Relaxed structures from a DFT study of interstitial O in BAs (F-43m)

They can include metastable forms and reference structures, such as a clean host or a free molecule. Learned potentials proposed many of the starting structures, and made any amorphous part.

A periodic cell (As27B27O, charge -2), relaxed in r2SCAN:
55
Lattice="-7.1767 0 7.1767 0 7.1767 7.1767 -7.1767 7.1767 0" pbc="T T T"
B -2.399 2.399 0.003
B -4.777 4.775 0.002
B -2.391 0.019 2.397
B -0.019 2.386 2.397
B -7.155 4.784 2.398
B -2.393 4.784 2.391
B -4.792 7.154 2.397
As -3.59 3.587 3.582
As -5.989 5.985 3.582
As -8.367 8.365 3.581
B -4.78 0.018 4.777
B -7.152 2.393 4.78
B -9.514 4.835 4.838
B -4.789 4.786 4.782
B -0.017 4.777 4.776
B -7.179 7.175 4.811
B -2.399 7.159 4.776
B -4.84 9.512 4.843
B -9.567 9.564 4.781
As -5.996 3.588 5.966
As -8.353 6 6.031
As -3.592 5.995 5.965
As -10.766 8.358 5.965
As -6.004 8.351 6.03
As -8.36 10.762 5.965
B -4.801 2.379 7.094
B -2.387 4.791 7.096
B -7.154 4.806 7.204
B -9.551 7.201 7.205
B -4.808 7.151 7.204
B -0.005 7.171 7.176
B -7.203 9.547 7.206
As -10.772 10.758 8.134
As -8.369 3.59 8.364
As -5.939 5.936 8.431
As -10.764 5.983 8.364
As -13.153 8.376 8.363
As -8.421 8.416 8.432
As -3.591 8.369 8.363
As -5.984 10.762 8.363
As -8.385 13.143 8.366
B -7.178 7.177 9.513
B -4.785 9.566 9.567
B -9.858 9.854 9.79
B -11.648 11.654 9.803
O -10.724 10.784 10.512
As -8.365 5.987 10.744
As -5.988 8.363 10.746
As -10.81 8.306 10.798
As -13.218 10.723 10.8
As -8.296 10.795 10.806
As -10.728 13.226 10.803
As -8.377 8.376 13.14
As -13.153 13.151 13.14
As -10.763 10.765 13.15

A periodic cell (As27B27O), relaxed in r2SCAN:
55
Lattice="-7.1767 0 7.1767 0 7.1767 7.1767 -7.1767 7.1767 0" pbc="T T T"
O -6.914 7.471 1.109
B -4.771 2.404 2.377
As -5.971 6.031 3.532
As -8.322 8.384 3.533
As -3.577 3.598 3.567
B -2.365 2.382 4.743
B -4.795 4.81 4.742
B -4.781 0.014 4.786
B -7.164 2.394 4.784
B -9.546 4.807 4.788
B -7.151 7.202 4.763
As -5.976 3.612 5.955
As -8.345 6.008 5.962
As -3.603 5.979 5.958
As -10.739 8.378 5.955
As -5.962 8.391 5.97
As -8.374 10.751 5.961
B -4.761 2.415 7.125
B -2.491 4.687 7.134
B -0.198 6.98 7.089
B -9.53 2.401 7.191
B -11.948 4.82 7.19
B -7.154 4.81 7.169
B -9.543 7.197 7.169
B -4.774 7.189 7.172
B -7.164 9.579 7.172
As -8.53 12.998 8.319
As -8.325 3.614 8.375
As -10.737 6.022 8.375
As -5.964 5.997 8.371
As -8.356 8.388 8.37
As -3.57 8.381 8.359
As -10.782 10.749 8.392
As -5.972 10.782 8.359
As -12.863 8.667 8.626
B -2.376 7.169 9.537
B -7.186 11.975 9.535
B -9.548 4.801 9.568
B -7.161 7.193 9.572
B -9.536 9.582 9.59
B -11.948 11.995 9.592
B -11.825 7.243 9.652
B -14.282 9.709 9.656
As -8.355 5.996 10.766
As -10.678 8.399 10.84
As -5.964 8.389 10.757
As -8.344 10.786 10.765
As -13.13 10.855 10.844
As -10.744 13.187 10.768
B -9.541 7.179 11.985
B -11.923 9.606 11.998
B -14.349 11.992 11.991
As -8.374 8.375 13.141
As -13.151 13.159 13.147
As -10.728 10.798 13.186

A periodic cell (As27B27O, charge -1, atomic moments summing to 0.8 μB), relaxed in r2SCAN:
55
Lattice="-7.1767 0 7.1767 0 7.1767 7.1767 -7.1767 7.1767 0" pbc="T T T"
B -2.396 2.394 0.007
B -4.782 4.779 0.006
B -2.384 0.011 2.388
B -0.008 2.386 2.385
B -7.167 4.79 2.386
B -2.392 4.784 2.392
B -4.794 7.162 2.386
As -3.589 3.587 3.584
As -5.99 5.985 3.591
As -8.364 8.367 3.59
B -2.39 2.388 4.775
B -4.788 4.785 4.776
B -7.178 7.176 4.813
B -2.392 7.165 4.772
B -9.508 4.843 4.869
B -4.845 9.506 4.87
As -6.003 3.591 5.959
As -8.345 6.007 6.05
As -3.593 5.999 5.96
As -10.763 8.353 5.96
As -8.352 10.76 5.958
As -6.011 8.343 6.051
B -4.806 2.375 7.076
B -2.374 4.8 7.074
B -7.148 4.799 7.207
B -4.801 7.144 7.209
B -9.555 7.206 7.208
B -0.002 7.174 7.171
B -7.209 9.554 7.209
As -10.766 10.764 8.097
As -8.368 3.591 8.371
As -5.935 5.931 8.444
As -10.763 5.983 8.371
As -13.151 8.378 8.358
As -8.425 8.418 8.445
As -3.591 8.367 8.371
As -5.986 10.76 8.372
As -8.382 13.148 8.36
B -7.179 7.176 9.518
B -4.785 9.566 9.568
B -9.862 9.854 9.739
B -11.647 11.66 9.752
O -10.75 10.76 10.472
As -8.365 5.987 10.746
As -5.989 8.363 10.746
As -10.827 8.309 10.825
As -13.209 10.707 10.824
As -8.314 10.819 10.825
As -10.707 13.214 10.823
B -7.183 4.784 11.948
B -4.785 7.184 11.949
B -7.168 9.565 11.95
As -8.378 8.375 13.149
As -13.152 13.152 13.148
As -10.765 10.763 13.169

A periodic cell (As64B64O), relaxed in r2SCAN:
129
Lattice="-9.5689 0 9.5689 0 9.5689 9.5689 -9.5689 9.5689 0" pbc="T T T"
B -2.374 2.377 0.013
B -4.78 4.788 0.012
B -7.191 7.194 0.012
O -9.285 9.883 1.07
B -2.385 4.78 2.396
B -4.788 7.183 2.395
As -3.587 3.58 3.582
As -5.989 5.982 3.582
As -8.382 8.403 3.551
As -10.734 10.757 3.554
B -4.792 4.777 4.774
B -11.959 7.178 4.787
B -7.197 7.188 4.759
B -2.4 7.168 4.783
B -9.561 9.577 4.777
B -4.753 9.564 4.831
B -11.95 11.943 4.761
B -7.153 11.986 4.832
B -9.574 14.387 4.833
As -5.986 3.583 5.976
As -8.378 5.985 5.971
As -3.601 5.968 5.973
As -10.759 8.378 5.974
As -5.996 8.367 5.974
As -13.153 10.759 5.971
As -8.369 10.769 5.986
As -10.77 13.143 5.975
B -4.788 2.382 7.169
B -11.956 4.785 7.188
B -7.188 4.78 7.169
B -2.409 4.757 7.161
B -14.353 7.182 7.188
B -9.567 7.181 7.174
B -4.814 7.16 7.161
B -0.02 7.152 7.167
B -2.419 9.549 7.165
B -11.956 9.571 7.174
B -7.178 9.568 7.179
B -9.57 11.96 7.18
B -4.771 11.962 7.203
B -7.176 14.367 7.203
As -8.384 3.586 8.373
As -10.759 5.986 8.376
As -5.997 5.968 8.372
As -3.626 8.343 8.357
As -13.151 8.378 8.376
As -8.373 8.373 8.376
As -15.55 10.754 8.372
As -10.765 10.765 8.377
As -5.983 10.762 8.379
As -13.17 13.142 8.371
As -8.377 13.155 8.379
As -10.794 15.513 8.358
B -7.139 2.429 9.55
B -2.517 7.052 9.533
B -0.216 9.357 9.466
B -9.563 4.792 9.574
B -4.81 4.76 9.565
B -11.958 7.18 9.573
B -7.179 7.174 9.573
B -14.346 9.575 9.574
B -9.57 9.568 9.573
B -4.792 9.558 9.566
B -11.965 11.959 9.572
B -7.179 11.959 9.573
B -9.58 14.347 9.566
As -10.941 17.766 10.702
As -10.734 3.59 10.776
As -13.152 5.985 10.773
As -8.37 5.984 10.776
As -15.547 8.4 10.775
As -10.765 8.373 10.773
As -5.984 8.369 10.77
As -13.153 10.768 10.776
As -8.375 10.763 10.77
As -3.589 10.752 10.759
As -15.532 13.175 10.79
As -10.769 13.154 10.769
As -5.982 13.155 10.767
As -13.216 15.49 10.77
As -8.385 15.548 10.759
As -17.655 11.053 11.052
B -2.394 9.538 11.926
B -9.6 16.744 11.924
B -9.57 7.177 11.97
B -11.961 9.568 11.97
B -7.18 9.566 11.966
B -14.33 11.97 11.989
B -9.573 11.958 11.965
B -4.784 11.954 11.956
B -11.966 14.348 11.966
B -16.737 14.378 11.989
B -7.184 14.353 11.956
B -14.359 16.741 11.966
B -16.618 9.625 12.065
B -19.079 12.092 12.071
As -10.764 5.98 13.167
As -13.158 8.373 13.167
As -8.374 8.372 13.167
As -10.766 10.763 13.166
As -5.98 10.76 13.157
As -13.141 13.163 13.18
As -8.377 13.156 13.157
As -15.542 15.565 13.18
As -10.765 15.552 13.155
As -13.154 17.94 13.155
As -15.468 10.788 13.252
As -17.918 13.242 13.255
B -9.575 9.563 14.36
B -11.957 11.954 14.372
B -7.181 11.956 14.35
B -14.347 14.36 14.371
B -9.575 14.353 14.352
B -16.752 16.75 14.372
B -14.354 19.13 14.352
As -10.776 8.361 15.547
As -8.377 10.761 15.55
As -13.152 10.758 15.572
As -15.531 13.175 15.591
As -10.761 13.157 15.558
As -17.948 15.555 15.573
As -13.151 15.555 15.562
As -15.55 17.945 15.558
B -7.192 9.561 16.75
B -9.577 11.946 16.749
As -10.806 10.739 17.905
As -17.968 17.903 17.909
As -13.142 13.159 17.966
As -15.547 15.563 17.965

A periodic cell (As27B27O), relaxed in r2SCAN:
55
Lattice="-7.1767 0 7.1767 0 7.1767 7.1767 -7.1767 7.1767 0" pbc="T T T"
B -7.161 4.791 2.4
B -2.396 4.758 2.394
B -9.546 7.16 2.419
As -5.838 6.005 3.442
As -8.337 8.446 3.505
As -3.598 3.571 3.587
B -7.02 7.269 4.533
B -4.783 4.804 4.763
O -7.85 6.196 4.82
B -2.395 7.158 4.78
B -4.843 9.487 4.769
B -9.547 9.56 4.767
B -7.177 11.94 4.782
As -5.996 3.604 5.958
As -3.585 5.967 5.978
As -6.006 8.315 5.97
As -10.756 8.36 5.952
As -8.371 10.751 5.977
As -8.655 5.684 6.241
B -4.774 2.404 7.148
B -7.191 4.721 7.241
B -4.799 7.136 7.182
B -9.596 7.175 7.197
B -7.187 9.537 7.172
B -2.418 9.51 7.191
B -4.814 11.916 7.179
B -9.561 11.952 7.182
B -7.175 14.341 7.173
As -10.767 5.946 8.349
As -13.137 8.376 8.33
As -8.387 3.535 8.382
As -5.994 5.955 8.383
As -3.601 8.319 8.389
As -8.375 8.354 8.374
As -6.005 10.735 8.379
As -10.759 10.76 8.368
As -8.364 13.15 8.377
B -7.158 2.412 9.52
B -11.877 7.189 9.479
B -7.181 7.159 9.577
B -4.792 9.543 9.575
B -9.553 9.574 9.577
B -11.95 11.951 9.582
As -10.749 8.363 10.743
As -8.376 5.958 10.76
As -5.988 8.357 10.773
As -13.159 10.748 10.75
As -8.379 10.772 10.794
As -10.751 13.129 10.797
B -7.186 9.558 11.968
B -9.721 11.795 12.029
B -11.965 14.33 11.965
As -8.38 8.351 13.151
As -10.878 10.626 13.167
As -13.164 13.134 13.154

A periodic cell (As64B64O), relaxed in r2SCAN:
129
Lattice="-9.5689 0 9.5689 0 9.5689 9.5689 -9.5689 9.5689 0" pbc="T T T"
B -7.152 4.813 2.396
B -9.539 7.176 2.412
B -9.565 11.95 2.385
As -5.819 6.04 3.432
As -8.325 8.471 3.498
As -3.592 3.588 3.582
As -10.765 10.759 3.584
B -6.992 7.304 4.534
B -2.391 2.395 4.772
B -4.782 4.819 4.753
B -9.547 9.57 4.763
O -7.793 6.223 4.87
As -6.004 3.621 5.958
As -3.584 5.983 5.968
As -10.754 8.365 5.96
As -5.966 8.372 5.956
As -13.157 10.774 5.968
As -8.368 10.763 5.971
As -10.764 13.155 5.974
As -8.664 5.694 6.252
B -4.79 2.417 7.152
B -2.389 4.788 7.168
B -9.618 7.178 7.222
B -4.795 7.163 7.164
B -2.409 9.543 7.171
B -11.949 9.573 7.156
B -7.179 9.553 7.159
B -4.798 11.938 7.166
B -9.562 11.962 7.169
B -7.207 4.715 7.261
As -13.145 8.374 8.347
As -15.544 10.775 8.348
As -8.395 3.523 8.42
As -10.799 5.954 8.393
As -5.995 5.973 8.374
As -8.372 8.365 8.37
As -3.599 8.35 8.374
As -5.991 10.749 8.368
As -10.758 10.767 8.363
As -13.156 13.163 8.362
As -8.369 13.157 8.371
As -10.76 15.547 8.37
B -11.95 7.178 9.544
B -14.335 9.586 9.53
B -9.582 4.763 9.582
B -4.785 4.783 9.565
B -16.736 7.181 9.558
B -7.182 7.171 9.571
B -9.564 9.571 9.563
B -4.791 9.556 9.565
B -16.742 11.941 9.57
B -2.403 11.944 9.571
B -11.952 11.969 9.559
B -7.177 11.956 9.565
B -4.79 14.345 9.563
B -9.559 14.359 9.57
B -11.96 16.735 9.571
B -9.572 19.117 9.574
As -13.114 5.976 10.706
As -15.52 8.393 10.719
As -10.758 8.367 10.749
As -17.939 10.772 10.737
As -13.147 10.77 10.747
As -10.776 3.57 10.772
As -8.378 5.97 10.762
As -5.985 8.367 10.767
As -8.372 10.769 10.767
As -3.596 10.751 10.766
As -15.55 13.151 10.756
As -10.755 13.164 10.764
As -5.989 13.154 10.766
As -13.155 15.543 10.769
As -8.357 15.556 10.766
As -10.762 17.919 10.778
B -14.244 7.208 11.844
B -16.721 9.625 11.889
B -11.941 9.579 11.941
B -14.344 11.967 11.946
B -11.962 4.783 11.95
B -7.178 4.776 11.955
B -9.569 7.172 11.953
B -7.179 9.568 11.961
B -9.557 11.976 11.969
B -4.79 11.957 11.959
B -11.95 14.354 11.969
B -14.354 16.741 11.961
B -11.961 19.127 11.961
As -10.764 5.975 13.149
As -13.131 8.383 13.125
As -15.539 10.773 13.134
As -10.761 10.764 13.149
As -8.375 8.367 13.152
As -5.985 10.767 13.159
As -13.156 13.149 13.152
As -17.942 13.15 13.151
As -8.377 13.182 13.187
As -15.552 15.541 13.152
As -10.752 15.535 13.191
As -13.159 17.937 13.158
B -9.568 4.781 14.346
B -11.958 7.178 14.338
B -7.177 7.172 14.347
B -14.354 9.558 14.329
B -9.571 9.564 14.347
B -12.015 11.899 14.344
B -16.741 11.956 14.341
B -14.355 14.344 14.346
B -4.787 9.568 14.352
B -7.188 11.964 14.354
B -9.722 14.207 14.424
B -11.965 16.736 14.354
As -10.766 8.366 15.542
As -13.185 10.726 15.537
As -8.381 10.757 15.548
As -15.551 13.148 15.542
As -17.941 15.545 15.544
As -13.163 15.537 15.546
As -15.552 17.937 15.545
As -10.875 13.039 15.575
B -9.567 7.173 16.739
B -7.178 9.567 16.739
B -16.743 14.349 16.738
B -14.352 16.741 16.737
B -9.598 11.914 16.762
B -11.997 14.321 16.753
As -13.183 13.131 17.946
As -15.548 15.546 17.933
As -17.94 17.937 17.936
As -10.787 10.726 17.954

A periodic cell (As27B27O), relaxed in r2SCAN:
55
Lattice="-7.1767 0 7.1767 0 7.1767 7.1767 -7.1767 7.1767 0" pbc="T T T"
B -4.751 2.353 2.4
B -2.344 4.714 2.429
B -7.152 4.76 2.392
B -4.753 7.135 2.409
B -9.503 7.203 2.381
As -8.181 8.408 3.415
As -3.546 3.545 3.584
As -5.959 5.953 3.592
B -2.118 2.493 4.589
B -7.151 2.376 4.783
B -9.541 4.776 4.79
B -4.742 4.756 4.779
B -7.148 7.186 4.755
O -9.608 8.53 5.327
As -8.28 10.816 5.939
As -5.951 3.573 5.967
As -8.37 5.99 5.976
As -3.557 5.965 5.967
As -5.955 8.363 5.957
As -10.982 8.077 6.255
B -9.532 2.377 7.171
B -7.148 4.793 7.155
B -4.754 7.17 7.161
B -7.173 9.537 7.153
B -11.936 9.572 7.185
B -4.768 11.897 7.2
B -9.522 11.951 7.154
B -9.596 7.019 7.322
As -8.32 3.579 8.342
As -13.098 8.338 8.345
As -5.944 5.977 8.356
As -8.379 8.34 8.358
As -3.555 8.358 8.359
As -5.973 10.708 8.377
As -10.71 10.754 8.353
As -8.348 13.139 8.368
As -10.748 5.848 8.464
B -14.209 9.589 9.463
B -7.152 7.165 9.557
B -9.54 9.549 9.569
B -11.889 11.983 9.556
As -13.079 10.771 10.728
As -8.335 5.961 10.755
As -10.733 8.351 10.758
As -5.96 8.35 10.769
As -8.351 10.751 10.763
As -10.706 13.184 10.776
B -14.286 11.96 11.936
B -9.533 7.156 11.956
B -11.925 9.556 11.951
B -12.001 14.279 11.985
As -8.341 8.352 13.15
As -10.734 10.746 13.15
As -13.152 13.09 13.16
B -14.325 14.324 14.348

A periodic cell (As64B64O), relaxed in r2SCAN:
129
Lattice="-9.5689 0 9.5689 0 9.5689 9.5689 -9.5689 9.5689 0" pbc="T T T"
B -4.78 2.379 2.398
B -7.173 4.781 2.397
B -2.381 4.76 2.404
B -9.535 7.212 2.391
B -4.776 7.169 2.395
B -11.948 9.552 2.404
As -8.208 8.434 3.422
As -3.583 3.573 3.599
As -5.978 5.977 3.595
As -10.74 10.769 3.568
B -9.327 9.688 4.591
B -7.175 2.391 4.787
B -9.568 4.789 4.795
B -4.779 4.78 4.784
B -7.176 7.207 4.757
B -11.942 11.947 4.785
O -9.697 8.561 5.311
As -8.299 10.846 5.939
As -5.98 3.593 5.979
As -8.399 6.008 5.983
As -3.585 5.98 5.978
As -5.981 8.378 5.967
As -13.152 10.758 5.978
As -10.757 13.155 5.978
As -11.039 8.085 6.275
B -7.197 9.565 7.15
B -9.561 2.388 7.179
B -4.776 2.395 7.17
B -7.183 4.802 7.163
B -2.384 4.786 7.172
B -4.784 7.181 7.169
B -16.737 9.564 7.177
B -12 9.577 7.224
B -4.789 11.938 7.179
B -9.55 11.963 7.159
B -7.17 14.339 7.172
B -9.635 7.038 7.326
As -8.363 3.589 8.367
As -5.979 5.985 8.365
As -13.173 8.346 8.402
As -8.404 8.358 8.364
As -3.585 8.37 8.37
As -5.992 10.741 8.37
As -15.531 10.761 8.364
As -10.745 10.761 8.367
As -13.146 13.159 8.368
As -8.368 13.151 8.374
As -10.756 15.548 8.372
As -10.789 5.866 8.478
B -7.155 2.402 9.547
B -9.559 4.724 9.618
B -4.774 4.792 9.562
B -11.968 7.144 9.603
B -16.734 7.175 9.569
B -7.183 7.175 9.56
B -19.123 9.57 9.565
B -14.325 9.57 9.554
B -9.568 9.56 9.575
B -4.788 9.556 9.569
B -7.175 11.95 9.569
B -2.387 11.933 9.587
B -11.941 11.967 9.562
B -4.786 14.335 9.578
B -9.555 14.356 9.568
B -11.952 16.748 9.566
As -15.488 8.369 10.718
As -17.909 10.775 10.737
As -10.751 3.551 10.787
As -13.161 5.954 10.789
As -8.367 5.969 10.765
As -10.763 8.36 10.771
As -5.983 8.363 10.765
As -3.589 10.739 10.776
As -13.133 10.765 10.753
As -8.372 10.761 10.769
As -5.981 13.143 10.773
As -15.532 13.161 10.756
As -10.75 13.167 10.767
As -13.145 15.554 10.765
As -8.366 15.55 10.769
As -10.752 17.943 10.762
B -16.623 9.602 11.847
B -14.316 11.976 11.945
B -9.562 7.166 11.962
B -11.952 9.565 11.961
B -7.176 9.562 11.963
B -19.114 11.953 11.957
B -9.565 11.961 11.965
B -16.731 14.356 11.953
B -11.935 14.378 11.97
B -14.349 16.741 11.964
As -15.505 10.783 13.13
As -17.921 13.161 13.148
As -10.758 5.971 13.158
As -13.149 8.368 13.156
As -8.368 8.363 13.159
As -10.757 10.76 13.16
As -5.982 10.76 13.161
As -13.133 13.167 13.153
As -8.372 13.158 13.162
As -15.54 15.54 13.16
As -10.744 15.584 13.185
As -13.157 17.931 13.175
B -14.342 9.572 14.344
B -16.685 12.003 14.332
B -19.127 14.347 14.349
B -11.953 7.172 14.351
B -9.561 9.563 14.354
B -11.953 11.959 14.354
B -14.359 14.326 14.352
B -16.738 16.736 14.354
B -12.056 16.666 14.394
B -14.355 19.131 14.358
As -10.758 8.366 15.549
As -13.149 10.759 15.548
As -15.527 13.154 15.545
As -17.934 15.541 15.549
As -8.367 10.759 15.551
As -10.761 13.149 15.555
As -13.211 15.476 15.575
As -15.547 17.931 15.554
B -11.954 9.564 16.744
B -19.128 16.741 16.744
B -11.977 14.304 16.773
B -14.368 16.722 16.758
As -10.757 10.758 17.942
As -17.932 17.937 17.941
As -13.168 13.116 17.963
As -15.558 15.53 17.952

A periodic cell (As27B27O), relaxed in HSE06:
55
Lattice="-7.1767 0 7.1767 0 7.1767 7.1767 -7.1767 7.1767 0" pbc="T T T"
O -6.907 7.478 1.097
B -4.769 2.406 2.38
As -5.974 6.03 3.535
As -8.322 8.381 3.535
As -3.573 3.602 3.564
B -2.369 2.379 4.742
B -4.798 4.805 4.741
B -4.779 0.015 4.783
B -7.164 2.396 4.782
B -9.544 4.808 4.792
B -7.151 7.203 4.769
B -2.372 7.177 4.807
As -5.979 3.612 5.958
As -8.344 6.008 5.966
As -3.607 5.973 5.956
As -10.739 8.375 5.958
As -5.962 8.392 5.974
As -8.379 10.749 5.957
B -4.761 2.413 7.131
B -2.494 4.683 7.137
B -0.198 6.98 7.084
B -9.53 2.399 7.188
B -11.951 4.821 7.189
B -7.154 4.812 7.176
B -9.54 7.198 7.175
B -4.769 7.19 7.17
B -7.164 9.584 7.17
As -8.529 12.998 8.316
As -8.327 3.612 8.375
As -10.738 6.022 8.373
As -5.96 6.004 8.37
As -8.35 8.392 8.37
As -3.57 8.383 8.359
As -10.784 10.747 8.399
As -5.969 10.78 8.358
As -12.869 8.661 8.631
B -2.375 7.17 9.535
B -7.184 11.976 9.532
B -9.546 4.805 9.567
B -4.773 4.822 9.594
B -7.163 7.19 9.574
B -9.533 9.581 9.592
B -11.827 7.24 9.655
B -14.283 9.708 9.66
As -8.356 5.996 10.77
As -10.681 8.402 10.838
As -5.964 8.389 10.753
As -8.343 10.791 10.763
As -13.126 10.853 10.843
As -10.738 13.188 10.766
B -11.924 9.605 12.001
B -14.349 11.987 11.99
As -8.376 8.373 13.132
As -13.151 13.16 13.139
As -10.729 10.799 13.186

A periodic cell (As27B27O, charge -2), relaxed in HSE06:
55
Lattice="-7.1767 0 7.1767 0 7.1767 7.1767 -7.1767 7.1767 0" pbc="T T T"
B -2.399 2.397 0.004
B -4.779 4.775 0.004
B -2.391 0.018 2.397
B -0.02 2.387 2.395
B -7.158 4.783 2.397
B -4.791 7.153 2.396
As -3.588 3.588 3.576
As -5.99 5.985 3.579
As -8.367 8.364 3.579
B -4.782 0.021 4.78
B -7.149 2.392 4.783
B -2.389 2.389 4.778
B -9.514 4.836 4.842
B -4.788 4.787 4.779
B -0.019 4.779 4.776
B -7.178 7.176 4.811
B -2.398 7.156 4.777
B -4.839 9.512 4.842
As -5.995 3.594 5.965
As -8.354 6 6.028
As -3.594 5.994 5.964
As -10.76 8.358 5.963
As -6.002 8.354 6.026
As -8.359 10.759 5.964
B -4.799 2.38 7.093
B -2.387 4.789 7.098
B -7.153 4.812 7.204
B -9.545 7.202 7.205
B -4.813 7.15 7.203
B -0.003 7.172 7.176
B -7.205 9.541 7.205
As -10.773 10.758 8.143
As -8.368 3.592 8.359
As -5.934 5.932 8.435
As -10.762 5.984 8.36
As -13.15 8.379 8.361
As -8.425 8.42 8.438
As -3.594 8.365 8.36
As -5.986 10.758 8.361
As -8.385 13.143 8.364
B -7.178 7.176 9.505
B -9.567 4.785 9.566
B -4.786 9.565 9.567
B -9.863 9.859 9.8
B -11.646 11.652 9.812
O -10.73 10.781 10.524
As -8.363 5.991 10.739
As -5.992 8.359 10.739
As -10.808 8.305 10.798
As -13.219 10.723 10.801
As -8.298 10.796 10.81
As -10.728 13.226 10.807
As -8.378 8.375 13.138
As -13.154 13.15 13.139
As -10.765 10.764 13.152

A periodic cell (As27B27O, charge -1, net moment 1 μB), relaxed in HSE06:
55
Lattice="-7.1767 0 7.1767 0 7.1767 7.1767 -7.1767 7.1767 0" pbc="T T T"
B -2.394 2.391 0.015
B -4.784 4.78 0.014
B -2.384 0.009 2.387
B -0.006 2.387 2.387
B -7.17 4.788 2.387
B -4.794 7.164 2.386
As -3.589 3.587 3.576
As -5.993 5.987 3.591
As -8.362 8.364 3.59
B -2.389 2.39 4.773
B -4.788 4.785 4.773
B -7.178 7.176 4.818
B -2.39 7.163 4.775
B -9.51 4.842 4.873
B -4.844 9.507 4.873
As -6.004 3.597 5.959
As -8.349 6.006 6.047
As -3.598 6 5.958
As -6.008 8.346 6.049
As -10.757 8.351 5.957
As -8.35 10.755 5.957
B -4.806 2.374 7.072
B -2.373 4.801 7.072
B -7.148 4.806 7.209
B -4.806 7.143 7.211
B -9.551 7.207 7.21
B -7.211 9.548 7.211
As -10.766 10.765 8.095
As -8.364 3.595 8.368
As -5.931 5.928 8.447
As -10.759 5.986 8.369
As -13.149 8.381 8.356
As -8.428 8.421 8.448
As -3.596 8.363 8.37
As -5.99 10.756 8.37
As -8.381 13.147 8.356
B -7.179 7.175 9.508
B -9.565 4.786 9.57
B -4.788 9.564 9.57
B -9.868 9.858 9.738
B -11.641 11.656 9.751
O -10.751 10.758 10.477
As -8.36 5.993 10.74
As -5.995 8.357 10.739
As -10.825 8.311 10.826
As -13.206 10.709 10.826
As -8.317 10.816 10.829
As -10.708 13.213 10.825
B -7.185 4.786 11.949
B -4.788 7.186 11.951
B -7.164 9.563 11.953
As -8.378 8.376 13.146
As -13.152 13.15 13.146
As -10.765 10.763 13.177
B -7.177 7.175 14.348

A periodic cell (As27B27O), relaxed in DD-RSH-CAM:
55
Lattice="-7.1767 0 7.1767 0 7.1767 7.1767 -7.1767 7.1767 0" pbc="T T T"
O -6.908 7.476 1.098
B -4.769 2.406 2.38
As -5.974 6.031 3.534
As -8.321 8.381 3.534
As -3.572 3.603 3.565
B -2.368 2.379 4.742
B -4.798 4.806 4.741
B -4.779 0.015 4.783
B -7.164 2.396 4.782
B -9.545 4.807 4.792
B -7.151 7.203 4.769
B -2.371 7.178 4.809
As -5.979 3.613 5.957
As -8.344 6.008 5.965
As -3.606 5.973 5.956
As -10.738 8.375 5.957
As -5.962 8.392 5.973
As -8.378 10.75 5.957
B -4.765 2.41 7.129
B -2.494 4.683 7.138
B -0.195 6.983 7.085
B -9.53 2.4 7.189
B -11.951 4.821 7.19
B -7.154 4.812 7.176
B -9.54 7.198 7.175
B -4.769 7.191 7.171
B -7.164 9.584 7.171
As -8.528 13 8.319
As -8.327 3.612 8.374
As -10.738 6.022 8.373
As -5.96 6.004 8.369
As -8.35 8.392 8.37
As -3.57 8.384 8.359
As -10.787 10.745 8.399
As -5.969 10.78 8.358
As -12.875 8.655 8.625
B -2.375 7.172 9.536
B -7.182 11.976 9.533
B -9.545 4.805 9.567
B -4.773 4.822 9.595
B -7.163 7.19 9.574
B -9.534 9.581 9.592
B -11.828 7.24 9.654
B -14.283 9.708 9.658
As -8.355 5.996 10.77
As -10.681 8.401 10.838
As -5.964 8.389 10.753
As -8.343 10.791 10.763
As -13.127 10.853 10.843
As -10.738 13.188 10.765
B -11.924 9.605 12
B -14.349 11.988 11.991
As -8.375 8.374 13.133
As -13.15 13.161 13.14
As -10.729 10.799 13.186

A periodic cell (As27B27O, charge -2), relaxed in DD-RSH-CAM:
55
Lattice="-7.1767 0 7.1767 0 7.1767 7.1767 -7.1767 7.1767 0" pbc="T T T"
B -2.399 2.398 -0.001
B -2.388 0.02 2.392
B -0.022 2.386 2.392
B -7.156 4.787 2.392
B -4.791 7.152 2.392
As -3.588 3.587 3.577
As -5.989 5.985 3.578
As -8.367 8.365 3.578
B -4.781 0.018 4.776
B -7.153 2.393 4.778
B -9.506 4.843 4.845
B -4.788 4.786 4.78
B -0.022 4.781 4.777
B -7.176 7.176 4.809
B -2.396 7.155 4.776
B -4.843 9.509 4.843
B -9.566 9.565 4.78
As -5.995 3.591 5.965
As -8.35 6.002 6.029
As -3.593 5.993 5.964
As -10.762 8.357 5.964
As -6.003 8.351 6.029
As -8.359 10.76 5.965
B -4.799 2.378 7.102
B -2.38 4.795 7.103
B -7.152 4.81 7.204
B -9.544 7.2 7.203
B -4.81 7.151 7.203
B -7.202 9.542 7.204
B -4.777 11.952 7.176
As -10.767 10.762 8.149
As -8.37 3.592 8.356
As -5.93 5.931 8.436
As -10.761 5.982 8.356
As -13.151 8.378 8.36
As -8.424 8.42 8.437
As -3.593 8.368 8.356
As -5.984 10.758 8.356
As -8.38 13.148 8.36
B -7.177 7.175 9.502
B -9.568 4.784 9.565
B -4.785 9.566 9.565
B -9.891 9.883 9.828
B -11.631 11.63 9.836
O -10.758 10.762 10.545
As -8.363 5.991 10.736
As -5.991 8.36 10.736
As -10.809 8.301 10.799
As -13.226 10.723 10.802
As -8.302 10.802 10.803
As -10.722 13.224 10.802
As -8.377 8.376 13.135
As -10.764 10.764 13.144
As -13.153 13.15 13.135
B -7.177 7.175 14.348
